Trigonal Ag8CuIn5 from first principles

The starting structure is that of Ag (P6_3/mmc), with 5/14 of the Ag replaced by In and 1/14 of the Ag replaced by Cu in one ordered arrangement.

The geometry is from PBEsol (our DFT code, 420 eV cutoff) under symmetry constraints. Values from the machine-learned potential PET-OMat-S and the hybrid HSE06 (our DFT code) follow a separate relaxation.

Computing times, on virtual CPUs of a shared AMD EPYC server
Method | k-points | One run
PBEsol (our DFT code) | 13×13×1 | 84 s on 1 CPU
r2SCAN (our DFT code) | 13×13×1 | 75 s on 1 CPU
HSE06 (our DFT code) | 12×12×1 | 85 s on 12 CPUs
PET-OMat-S | n/a | under 1 s on 1 CPU
One run is the wall time to compute the 14-atom cell from scratch, at fixed geometry with those k-points, plus any analysis of its bands, orbitals and charges, which differs between methods.

HSE06 tends to make a metal's bands too wide and its moments too large, so a GGA is often nearer to measurement. The density of states is a broadened average over interpolated bands, and can be 20% or more from the value at the Fermi level itself.

Property | PBEsol | PET-OMat-S | HSE06
Formation energy (eV/atom) | 0.080 | 0.062 | 0.054
Density of states within 0.4 eV of E_F (states/eV per atom) | 0.31 | n/a | 0.25

r2SCAN-L in the program VASP has no result, as it failed a test of convergence. OFR2 in the program VASP has no result, as it failed a test of convergence.

At 0 K, PBEsol finds a vibration that is very soft or unstable. In PBEsol it is unstable against its elements.

The crystal is trigonal (P3m1). Its primitive cell in POSCAR format:
Ag8CuIn5
1.0
3.0396 0 0
-1.5198 2.6324 0
0 0 33.1467
Cu Ag In
1 8 5
Direct
0 0 0.6831
0.6667 0.3333 0.0191
0 0 0.0866
0 0 0.4135
0 0 0.5562
0.6667 0.3333 0.6237
0.6667 0.3333 0.7426
0 0 0.8102
0 0 0.9517
0.6667 0.3333 0.1595
0 0 0.2484
0.6667 0.3333 0.3393
0.6667 0.3333 0.4853
0.6667 0.3333 0.8809